Orthorhombic Pb2SSe from first principles

The starting structure is that of PbS (Fm-3m), with 1/2 of the S replaced by Se in one ordered arrangement.

HSE06: hybrid DFT (our DFT code), gave the structure
r2SCAN: meta-GGA DFT (our DFT code), relaxed for itself
PET-OMat-S: machine-learned potential, relaxed for itself
PBEsol: plane-wave DFT (our DFT code), relaxed for itself

Computing times, on virtual CPUs of a shared AMD EPYC server
Method | k-points | One run
HSE06 (our DFT code) | 4×4×3 | 58 s on 6 CPUs
HSE06 (VASP) | 2×2×2 | not given
PBEsol (our DFT code) | 4×4×3 | 45 s on 1 CPU
r2SCAN (our DFT code) | 4×4×3 | 73 s on 1 CPU
LAK (VASP) | 4×4×3 | not given
TM (VASP) | 4×4×3 | not given
revPBE0 (our DFT code) | 2×2×2 | 43 s on 2 CPUs
PET-OMat-S | n/a | under 1 s on 1 CPU
One run is the wall time to compute the 16-atom cell from scratch, at fixed geometry with those k-points, plus any analysis of its bands, orbitals and charges, which differs between methods. Semilocal runs correct the energies, forces and stresses of HSE06 (VASP) and revPBE0 (our DFT code) for a coarse k-mesh, and a single run's time leaves them out.

The formation energy's elemental references include the S8 molecule.

The crystal is orthorhombic, Cmmm (No. 65), with a = 8.581 Å, b = 12.148 Å, c = 8.585 Å. Its sites are S 4k (0, 0, 0.248), 4e (1/4, 1/4, 0); Se 4f (1/4, 1/4, 1/2), 4l (0, 1/2, 0.249); Pb 8n (0, 0.2469, 0.242), 4g (0.244, 0, 0), 4h (0.243, 0, 1/2).

Formation energy (eV/atom): HSE06 gives −0.585, r2SCAN gives −0.683, PET-OMat-S gives −0.555, PBEsol gives −0.548
Bulk modulus (GPa): PET-OMat-S gives 48, PBEsol gives 57
Shear modulus (GPa): PET-OMat-S gives 24, PBEsol gives 31

A sample of this composition has been made, with a cell that fits Fm-3m (Safrani et al., 2015).

The polar vibrations of monochalcogenides of Ge, Sn or Pb are sensitive to the pseudopotential, the basis and, with a narrow gap or none, the k-mesh. Under one functional, two programs can differ on them by tens of cm⁻¹, and even on whether the cell is stable, so a difference between methods needn't come from the functional. At 0 K, PBEsol finds no imaginary vibration at the zone centre, though PET-OMat-S finds a vibration that is very soft or unstable.